Relaxed structures: WMoSi4

Films of WMoSi4 with (100) faces were cut to different thicknesses. Each has the bulk's composition, and bare surfaces. Indices refer to the conventional cell of the ordered crystal (C2/m). On the tetragonal axes of the simpler crystal in which Mo and W aren't told apart, (100) is of the type {001}. The in-plane lattice was held at the bulk's, and all atoms relaxed.

The (100) surface of WMoSi4 (C2/m), 15.8 Å film, relaxed in PBE (VASP):
24
Lattice="6.4468 0 0 0 3.2235 0 0 0 27.4219" pbc="T T F"
Si 0 0 6.587
Si 3.223 0 6.587
Mo 1.612 1.612 7.829
W 4.834 1.612 7.843
Si 0.003 0 9.114
Si 3.22 0 9.114
Si 1.615 1.612 10.417
Si 4.832 1.612 10.416
W 0.001 0 11.741
Mo 3.222 0 11.739
Si 1.616 1.612 13.039
Si 4.831 1.612 13.037
Si 3.227 0 14.385
Si 6.442 0 14.383
W 1.61 1.612 15.681
Mo 4.836 1.612 15.683
Si 3.227 0 17.006
Si 6.443 0 17.004
Si 1.608 1.612 18.308
Si 4.838 1.612 18.308
W 3.224 0 19.579
Mo 6.446 0 19.593
Si 1.611 1.612 20.835
Si 4.835 1.612 20.835
